Crystal record: Cd5ZnSSe5 (P3m1)

The starting structure is that of CdSe (P6_3mc), with 1/6 of the Se replaced by S and 1/6 of the Cd replaced by Zn in one ordered arrangement.

Structure relaxed by HSE06 in the program VASP. Also run on that structure: LDA+U (VASP; U = 7.5 eV on Zn d). Relaxed separately: r2SCAN (VASP).

Computing times, on virtual CPUs of a shared AMD EPYC server
Method | k-points | One run
HSE06 (VASP) | 4×4×1 | not given
r2SCAN (VASP) | 8×8×1 | not given
LDA+U (VASP) | 8×8×1 | not given
GLLB-SC (GPAW) | 8×8×1 | 1.8 min on 2 CPUs
TM (VASP) | 8×8×1 | not given
PBE0-1/3 (VASP) | 4×4×1 | not given
G0W0@r2SCAN (VASP) | 3×3×1 | not given
evGW@r2SCAN (VASP) | 3×3×1 | not given
One run is the wall time to compute the 12-atom cell from scratch, at fixed geometry with those k-points, plus any analysis of its bands, orbitals and charges, which differs between methods. Semilocal runs correct the energies, forces and stresses of HSE06 (VASP) for a coarse k-mesh, and a single run's time leaves them out.

The formation energy's elemental references include the S8 molecule. The HSE06 k-mesh is coarse, which can put its gap about 0.05 eV off.

The crystal is trigonal (P3m1). Its primitive cell in POSCAR format:
Cd5ZnSSe5
1.0
2.1289 3.6873 0
-4.2577 0 0
0 0 21.0045
S Zn Se Cd
1 1 5 5
Direct
0 0 0.967
0.6667 0.3333 0.9956
0 0 0.2842
0.6667 0.3333 0.1129
0 0 0.628
0.6667 0.3333 0.4561
0.6667 0.3333 0.7998
0 0 0.1578
0.6667 0.3333 0.3297
0 0 0.5016
0.6667 0.3333 0.6735
0 0 0.8456

At 0 K, the machine-learned potential SevenNet-0 finds no imaginary vibration in a supercell of 48 atoms.

Band gap (eV): HSE06 gives 1.56, r2SCAN gives 1.06, LDA+U gives 0.37
Formation energy (eV/atom): HSE06 gives −0.744, r2SCAN gives −0.744
Volume per atom (Å³): HSE06 gives 27.48, r2SCAN gives 27.32
Harmonic-mean electron mass (m_e): HSE06 gives 0.125, r2SCAN gives 0.110, LDA+U gives 0.051

In HSE06 the gap is direct; the valence edge is mainly Se p; the conduction edge is mainly Cd s and Se s. evGW@r2SCAN tends to overestimate gaps. The self-consistent evGW@r2SCAN in the program VASP gives a band gap of 1.77 eV. PBE0-1/3 typically makes a semiconductor's gap 1.1 eV too wide. The hybrid PBE0-1/3 in the program VASP disagrees on the band gap, giving 2.79 eV.